Relaxed structures: CsMnC3N3

A uniaxial stress strained CsMnC3N3 along [111]. Positive strain is tensile. The atoms and the rest of the lattice relaxed, so that the only stress is the imposed one.

CsMnC3N3 (Fm-3m), spin-polarized, relaxed in PBEsol (VASP):
{"group": "Fm-3m", "cell": {"a": 9.963}, "sites": [["C", "24e", 0, 0, 0.1894], ["Cs", "8c", 0.25, 0.25, 0.25], ["Mn", "4a", 0, 0, 0], ["Mn", "4b", 0, 0, 0.5], ["N", "24e", 0, 0, 0.3085]]}

CsMnC3N3 (Fm-3m), -0.75% uniaxial strain along [111], spin-polarized, relaxed in PBEsol (VASP):
{"group": "R-3m", "cell": {"a": 7.069, "c": 17.127}, "sites": [["C", "18h", 0.081, 0.5405, 0.7299], ["Cs", "6c", 0, 0, 0.2502], ["Mn", "3a", 0, 0, 0], ["Mn", "3b", 0, 0, 0.5], ["N", "18h", 0.0786, 0.5393, 0.2308]]}

CsMnC3N3 (Fm-3m), -1.5% uniaxial strain along [111], spin-polarized, relaxed in PBEsol (VASP):
{"group": "R-3m", "cell": {"a": 7.092, "c": 16.997}, "sites": [["C", "18h", 0.0811, 0.5406, 0.73], ["Cs", "6c", 0, 0, 0.2503], ["Mn", "3a", 0, 0, 0], ["Mn", "3b", 0, 0, 0.5], ["N", "18h", 0.0792, 0.5396, 0.2311]]}

CsMnC3N3 (Fm-3m), -2.25% uniaxial strain along [111], spin-polarized, relaxed in PBEsol (VASP):
{"group": "R-3m", "cell": {"a": 7.115, "c": 16.868}, "sites": [["C", "18h", 0.0813, 0.5407, 0.7301], ["Cs", "6c", 0, 0, 0.2503], ["Mn", "3a", 0, 0, 0], ["Mn", "3b", 0, 0, 0.5], ["N", "18h", 0.0797, 0.5399, 0.2314]]}

CsMnC3N3 (Fm-3m), -2.25% uniaxial strain along [111], other dimensions held, spin-polarized, relaxed in PBEsol (VASP):
{"group": "R-3m", "cell": {"a": 7.045, "c": 16.868}, "sites": [["C", "18h", 0.0815, 0.5408, 0.7299], ["Cs", "6c", 0, 0, 0.2503], ["Mn", "3a", 0, 0, 0], ["Mn", "3b", 0, 0, 0.5], ["N", "18h", 0.0798, 0.5399, 0.231]]}
